Relaxed structures: Y4PSe2S

In Y4PSe2S, every S atom was replaced by O or Te. Each began in the structure of Y4PSe2S, and the atoms and the lattice relaxed within its symmetry.

Y4PSe2S (P2/m), relaxed in PBEsol (VASP):
{"group": "P2/m", "cell": {"a": 6.824, "b": 3.951, "c": 6.959, "beta": 109.13}, "sites": [["P", "1a", 0, 0, 0], ["S", "1e", 0.5, 0.5, 0], ["Se", "1f", 0, 0.5, 0.5], ["Se", "1g", 0.5, 0, 0.5], ["Y", "2m", 0.2549, 0, 0.7719], ["Y", "2n", 0.2402, 0.5, 0.2283]]}

Y4PSe2S (P2/m), relaxed in WC (Quantum ESPRESSO):
{"group": "P2/m", "cell": {"a": 6.833, "b": 3.955, "c": 6.966, "beta": 109.14}, "sites": [["P", "1a", 0, 0, 0], ["S", "1e", 0.5, 0.5, 0], ["Se", "1f", 0, 0.5, 0.5], ["Se", "1g", 0.5, 0, 0.5], ["Y", "2m", 0.2549, 0, 0.7719], ["Y", "2n", 0.2403, 0.5, 0.2283]]}

Y4PSe2S (P2/m), relaxed in TPSS (VASP):
{"group": "P2/m", "cell": {"a": 6.903, "b": 3.997, "c": 7.042, "beta": 109.14}, "sites": [["P", "1a", 0, 0, 0], ["S", "1e", 0.5, 0.5, 0], ["Se", "1f", 0, 0.5, 0.5], ["Se", "1g", 0.5, 0, 0.5], ["Y", "2m", 0.2545, 0, 0.7729], ["Y", "2n", 0.2392, 0.5, 0.227]]}

Y4PSe2O (P2/m), relaxed in PBEsol (VASP):
{"group": "P2/m", "cell": {"a": 6.575, "b": 3.822, "c": 6.861, "beta": 108.81}, "sites": [["O", "1e", 0.5, 0.5, 0], ["P", "1a", 0, 0, 0], ["Se", "1f", 0, 0.5, 0.5], ["Se", "1g", 0.5, 0, 0.5], ["Y", "2m", 0.2763, 0, 0.79], ["Y", "2n", 0.2573, 0.5, 0.2156]]}

Y4PSe2O (P2/m), relaxed in TPSS (VASP):
{"group": "P2/m", "cell": {"a": 6.643, "b": 3.864, "c": 6.942, "beta": 108.82}, "sites": [["O", "1e", 0.5, 0.5, 0], ["P", "1a", 0, 0, 0], ["Se", "1f", 0, 0.5, 0.5], ["Se", "1g", 0.5, 0, 0.5], ["Y", "2m", 0.2771, 0, 0.7912], ["Y", "2n", 0.2576, 0.5, 0.2143]]}

Y4PSe2Te (P2/m), relaxed in WC (Quantum ESPRESSO):
{"group": "P2/m", "cell": {"a": 7.017, "b": 4.063, "c": 7.2, "beta": 109.15}, "sites": [["P", "1a", 0, 0, 0], ["Se", "1e", 0.5, 0.5, 0], ["Se", "1g", 0.5, 0, 0.5], ["Te", "1f", 0, 0.5, 0.5], ["Y", "2m", 0.2563, 0, 0.7799], ["Y", "2n", 0.239, 0.5, 0.2235]]}

Y4PSe2Te (P2/m), relaxed in TPSS (VASP):
{"group": "P2/m", "cell": {"a": 7.09, "b": 4.105, "c": 7.285, "beta": 109.16}, "sites": [["P", "1a", 0, 0, 0], ["Se", "1e", 0.5, 0.5, 0], ["Se", "1g", 0.5, 0, 0.5], ["Te", "1f", 0, 0.5, 0.5], ["Y", "2m", 0.2557, 0, 0.7813], ["Y", "2n", 0.2378, 0.5, 0.222]]}
